Relaxed structures: HfZrTi2Si8

One point defect at a time was put into HfZrTi2Si8: Si vacancy (next to 2 Hf, 9 Si and 3 Ti); Zr-on-Si antisite (next to 2 Hf, 5 Si, 2 Ti and 1 Zr); Ti vacancy. The perfect cell has 36 atoms. Its lattice was held, and the atoms relaxed.

A neutral Si vacancy (next to 2 Hf, 9 Si and 3 Ti) in HfZrTi2Si8 (C222), 36-atom cell, relaxed in PBEsol (VASP):
35
Lattice="0 0 8.3972 7.3615 4.3563 0 -7.3615 4.3563 0" pbc="T T T"
Zr -2.454 4.356 0
Si -1.222 2.182 0.772
Si -3.685 6.531 0.772
Si 1.227 6.534 0.788
Si 4.908 4.356 1.35
Si -4.905 4.349 1.372
Si -0.003 4.363 1.372
Ti 1.227 2.178 2.047
Ti -1.228 6.54 2.129
Ti 3.682 6.529 2.129
Si 0.012 0.026 2.879
Si 2.442 4.33 2.879
Si -2.454 4.356 2.877
Si -1.188 2.162 3.444
Si 3.642 2.194 3.444
Si 1.227 6.534 3.436
Hf 4.908 4.356 4.198
Hf 0.058 4.281 4.27
Hf -4.965 4.432 4.27
Si -3.707 2.204 4.959
Si -1.2 6.509 4.959
Si -2.454 4.356 5.55
Si 2.505 4.411 5.564
Si -0.051 8.658 5.564
Ti -1.281 2.177 6.289
Ti -3.626 6.536 6.289
Ti 1.227 6.534 6.316
Si -0.01 4.348 7.055
Si -4.897 4.365 7.055
Si 4.908 4.356 7.058
Si 1.227 2.178 7.216
Si -1.214 6.548 7.652
Si 3.667 6.521 7.652
Zr 0.019 0.03 8.386
Zr 2.435 4.327 8.386

A neutral Zr-on-Si antisite (next to 2 Hf, 5 Si, 2 Ti and 1 Zr) in HfZrTi2Si8 (C222), 36-atom cell, relaxed in PBEsol (VASP):
36
Lattice="0 0 8.3972 7.3615 4.3563 0 -7.3615 4.3563 0" pbc="T T T"
Zr -2.452 4.324 0.036
Zr 2.452 4.389 0.036
Si -1.168 2.134 0.835
Si 3.681 2.178 0.757
Si 1.168 6.578 0.835
Si 4.919 4.314 1.361
Si -4.919 4.399 1.361
Si 0 4.356 1.384
Ti -3.681 2.178 2.089
Ti 1.28 2.283 2.098
Ti -1.28 6.43 2.098
Zr 0 0 2.706
Si -2.466 4.33 2.87
Si 2.466 4.383 2.87
Si 3.681 2.178 3.399
Si -1.301 2.249 3.508
Si 1.301 6.463 3.508
Hf -4.855 4.347 4.231
Hf 0 4.356 4.235
Hf 4.855 4.366 4.231
Si 1.216 2.163 4.914
Si -1.216 6.55 4.914
Si -3.681 2.178 5.01
Si 0 0 5.486
Si -2.451 4.353 5.564
Si 2.451 4.36 5.564
Ti -1.226 2.177 6.327
Ti 3.681 2.178 6.257
Ti 1.226 6.535 6.327
Si -4.867 4.359 7.047
Si 4.867 4.353 7.047
Si 0 4.356 7.062
Si -3.681 2.178 7.609
Si 1.263 2.217 7.583
Si -1.263 6.496 7.583
Zr 0 0 8.206

A neutral Ti vacancy in HfZrTi2Si8 (C222), 36-atom cell, relaxed in PBEsol (VASP):
35
Lattice="0 0 8.3972 7.3615 4.3563 0 -7.3615 4.3563 0" pbc="T T T"
Zr -2.454 4.356 0.036
Si -1.262 2.16 0.762
Si 1.227 6.534 0.797
Si -3.646 6.553 0.762
Si 0.048 4.323 1.416
Si -4.956 4.389 1.416
Si 4.908 4.356 1.374
Ti -1.221 6.536 2.108
Ti 3.675 6.533 2.108
Si 2.399 4.325 2.803
Si -7.306 4.388 2.803
Si -2.454 4.356 2.84
Si -1.251 2.195 3.432
Si -3.657 6.518 3.432
Si 1.227 6.534 3.412
Hf -4.912 4.351 4.229
Hf 0.005 4.362 4.229
Hf 4.908 4.356 4.162
Si 1.227 2.178 5.03
Si -1.231 6.54 4.952
Si 3.685 6.529 4.952
Si -2.454 4.356 5.55
Si 2.46 4.357 5.509
Si 7.355 4.356 5.509
Ti -1.238 2.178 6.289
Ti -3.67 6.535 6.289
Ti 1.227 6.534 6.289
Si 4.908 4.356 7.031
Si -4.902 4.355 7.073
Si -0.006 4.357 7.073
Si 1.227 2.178 7.541
Si -3.68 2.181 7.644
Si -1.228 6.532 7.644
Zr -7.354 4.355 8.371
Zr 2.447 4.358 8.371
